Relaxed structures: GeSiO4

Films of GeSiO4 with (100) faces were cut to different thicknesses. Each has the bulk's composition, and bare surfaces. Indices refer to the conventional cell of the ordered crystal (Cmmm). On the tetragonal axes of the simpler crystal in which Si and Ge aren't told apart, (100) is of the type {110}. The in-plane lattice was held at the bulk's, and all atoms relaxed.

The (100) surface of GeSiO4 (Cmmm), 6.1 Å film, relaxed in PBE (Quantum ESPRESSO):
12
Lattice="6.2063 0 0 0 2.7989 0 0 0 18.5484" pbc="T T F"
O 0 0 6.349
Ge 0 1.399 7.447
O 2 1.399 7.654
O 4.207 1.399 7.654
Si 3.103 0 7.997
O 0 0 8.88
O 3.103 0 9.669
Si 0 0 10.551
O 1.104 1.399 10.895
O 5.103 1.399 10.895
Ge 3.103 1.399 11.102
O 3.103 0 12.199

The (100) surface of GeSiO4 (Cmmm), 9.2 Å film, relaxed in PBE (Quantum ESPRESSO):
18
Lattice="6.2063 0 0 0 2.7989 0 0 0 21.6114" pbc="T T F"
O 0 0 6.48
Ge 0 1.399 7.596
O 2.011 1.399 7.606
O 4.196 1.399 7.606
Si 3.103 0 7.856
O 0 0 8.999
O 3.103 0 9.564
Si 0 0 10.806
O 1.182 1.399 10.806
Ge 3.103 1.399 10.806
O 5.024 1.399 10.806
O 3.103 0 12.047
O 0 0 12.612
Si 3.103 0 13.755
Ge 0 1.399 14.015
O 2.011 1.399 14.005
O 4.196 1.399 14.005
O 0 0 15.132

The (100) surface of GeSiO4 (Cmmm), 12.3 Å film, relaxed in PBE (Quantum ESPRESSO):
24
Lattice="6.2063 0 0 0 2.7989 0 0 0 24.6745" pbc="T T F"
O 0 0 6.407
Ge 0 1.399 7.518
O 2.008 1.399 7.621
O 4.199 1.399 7.621
Si 3.103 0 7.905
O 0 0 8.923
O 3.103 0 9.604
Si 0 0 10.67
O 1.156 1.399 10.773
O 5.05 1.399 10.773
Ge 3.103 1.399 10.897
O 3.103 0 12.096
O 0 0 12.579
Ge 0 1.399 13.777
O 1.947 1.399 13.902
O 4.259 1.399 13.902
Si 3.103 0 14.004
O 0 0 15.071
O 3.103 0 15.751
Si 0 0 16.77
O 1.096 1.399 17.054
O 5.111 1.399 17.054
Ge 3.103 1.399 17.157
O 3.103 0 18.268
